Relaxed structures: Ag2MnAlS4

One point defect at a time was put into Ag2MnAlS4: Ag vacancy (site 1 of 2); Ag vacancy (site 2 of 2). The perfect cell has 32 atoms. Its lattice was held, and the atoms relaxed.

Ag2MnAlS4 (I-4), spin-polarized, relaxed in r2SCAN:
{"group": "I-4", "cell": {"a": 5.646, "c": 10.799}, "sites": [["Ag", "2a", 0, 0, 0], ["Ag", "2d", 0, 0.5, 0.75], ["Al", "2c", 0, 0.5, 0.25], ["Mn", "2b", 0, 0, 0.5], ["S", "8g", 0.2157, 0.2569, 0.3716]]}

Ag2MnAlS4 (I-4), spin-polarized, relaxed in PBEsol:
{"group": "I-4", "cell": {"a": 5.532, "c": 10.754}, "sites": [["Ag", "2a", 0, 0, 0], ["Ag", "2d", 0, 0.5, 0.75], ["Al", "2c", 0, 0.5, 0.25], ["Mn", "2b", 0, 0, 0.5], ["S", "8g", 0.2174, 0.2514, 0.3741]]}

Ag2MnAlS4 (I-4), spin-polarized, relaxed in r2SCAN+rVV10:
{"group": "I-4", "cell": {"a": 5.622, "c": 10.743}, "sites": [["Ag", "2a", 0, 0, 0], ["Ag", "2d", 0, 0.5, 0.75], ["Al", "2c", 0, 0.5, 0.25], ["Mn", "2b", 0, 0, 0.5], ["S", "8g", 0.2165, 0.2565, 0.3718]]}

A neutral Ag vacancy (site 1 of 2) in Ag2MnAlS4 (I-4), 32-atom cell, spin-polarized, relaxed in r2SCAN:
{"group": "I-4", "cell": {"a": 7.985, "c": 21.599}, "sites": [["Ag", "2b", 0, 0, 0.5], ["Ag", "2c", 0, 0.5, 0.25], ["Ag", "2d", 0, 0.5, 0.75], ["Ag", "8g", 0.246, 0.2477, 0.878], ["Al", "8g", 0.2445, 0.7482, 0.8767], ["Mn", "4e", 0, 0, 0.2505], ["Mn", "4f", 0, 0.5, 0.5019], ["S", "8g", 0.0185, 0.2362, 0.6846], ["S", "8g", 0.0197, 0.7386, 0.9392], ["S", "8g", 0.0215, 0.2351, 0.1851], ["S", "8g", 0.0224, 0.7339, 0.4366]]}

A neutral Ag vacancy (site 1 of 2) in Ag2MnAlS4 (I-4), 32-atom cell, spin-polarized, relaxed in PBEsol:
{"group": "I-4", "cell": {"a": 7.824, "c": 21.509}, "sites": [["Ag", "2b", 0, 0, 0.5], ["Ag", "2c", 0, 0.5, 0.25], ["Ag", "2d", 0, 0.5, 0.75], ["Ag", "8g", 0.2448, 0.2473, 0.878], ["Al", "8g", 0.244, 0.7474, 0.8769], ["Mn", "4e", 0, 0, 0.2504], ["Mn", "4f", 0, 0.5, 0.5014], ["S", "8g", 0.0142, 0.2344, 0.6856], ["S", "8g", 0.0167, 0.7367, 0.9416], ["S", "8g", 0.0184, 0.7315, 0.438], ["S", "8g", 0.0185, 0.2333, 0.186]]}

A neutral Ag vacancy (site 1 of 2) in Ag2MnAlS4 (I-4), 32-atom cell, spin-polarized, relaxed in r2SCAN+rVV10:
{"group": "I-4", "cell": {"a": 7.95, "c": 21.486}, "sites": [["Ag", "2b", 0, 0, 0.5], ["Ag", "2c", 0, 0.5, 0.25], ["Ag", "2d", 0, 0.5, 0.75], ["Ag", "8g", 0.2451, 0.2484, 0.8784], ["Al", "8g", 0.2432, 0.7498, 0.8772], ["Mn", "4e", 0, 0, 0.251], ["Mn", "4f", 0, 0.5, 0.5022], ["S", "8g", 0.0189, 0.2372, 0.6842], ["S", "8g", 0.0192, 0.7434, 0.9407], ["S", "8g", 0.02, 0.2349, 0.1853], ["S", "8g", 0.0218, 0.7336, 0.4368]]}

A neutral Ag vacancy (site 2 of 2) in Ag2MnAlS4 (I-4), 32-atom cell, spin-polarized, relaxed in r2SCAN:
{"group": "I-4", "cell": {"a": 7.985, "c": 21.599}, "sites": [["Ag", "2a", 0, 0, 0], ["Ag", "2b", 0, 0, 0.5], ["Ag", "2c", 0, 0.5, 0.25], ["Ag", "8g", 0.2416, 0.2528, 0.6279], ["Al", "4e", 0, 0, 0.2515], ["Al", "4f", 0, 0.5, 0.0013], ["Mn", "8g", 0.245, 0.7492, 0.6268], ["S", "8g", 0.0133, 0.2699, 0.4373], ["S", "8g", 0.0143, 0.7708, 0.1885], ["S", "8g", 0.015, 0.2714, 0.9395], ["S", "8g", 0.0175, 0.7648, 0.6919]]}

A neutral Ag vacancy (site 2 of 2) in Ag2MnAlS4 (I-4), 32-atom cell, spin-polarized, relaxed in PBEsol:
{"group": "I-4", "cell": {"a": 7.824, "c": 21.509}, "sites": [["Ag", "2a", 0, 0, 0], ["Ag", "2b", 0, 0, 0.5], ["Ag", "2c", 0, 0.5, 0.25], ["Ag", "8g", 0.2387, 0.2527, 0.6283], ["Al", "4e", 0, 0, 0.2516], ["Al", "4f", 0, 0.5, 0.0012], ["Mn", "8g", 0.2448, 0.7498, 0.6268], ["S", "8g", 0.0149, 0.2662, 0.436], ["S", "8g", 0.0162, 0.7673, 0.187], ["S", "8g", 0.0172, 0.2678, 0.9379], ["S", "8g", 0.0219, 0.7575, 0.6924]]}

A neutral Ag vacancy (site 2 of 2) in Ag2MnAlS4 (I-4), 32-atom cell, spin-polarized, relaxed in r2SCAN+rVV10:
{"group": "I-4", "cell": {"a": 7.95, "c": 21.486}, "sites": [["Ag", "2a", 0, 0, 0], ["Ag", "2b", 0, 0, 0.5], ["Ag", "2c", 0, 0.5, 0.25], ["Ag", "8g", 0.2398, 0.2529, 0.6281], ["Al", "4e", 0, 0, 0.2515], ["Al", "4f", 0, 0.5, 0.0016], ["Mn", "8g", 0.2441, 0.749, 0.627], ["S", "8g", 0.013, 0.269, 0.437], ["S", "8g", 0.0139, 0.7702, 0.1881], ["S", "8g", 0.0147, 0.271, 0.9394], ["S", "8g", 0.0179, 0.7611, 0.6934]]}
